Relaxed structures: Tl2Al2SSe3

In Tl2Al2SSe3, every Tl atom was replaced by Na, K or Ag. Each began in the structure of Tl2Al2SSe3, and the atoms and the lattice relaxed within its symmetry.

K2Al2SSe3 (P3m1), held on the lattice of Tl2Al2SSe3, relaxed in PBE+D3(BJ) (GPAW):
{"group": "P3m1", "cell": {"a": 3.868, "c": 16.153}, "sites": [["Al", "1a", 0, 0, 0.0742], ["Al", "1c", "2/3", "1/3", 0.582], ["K", "1a", 0, 0, 0.3198], ["K", "1c", "2/3", "1/3", 0.8291], ["S", "1a", 0, 0, 0.9452], ["Se", "1a", 0, 0, 0.6561], ["Se", "1c", "2/3", "1/3", 0.1483], ["Se", "1c", "2/3", "1/3", 0.4453]]}
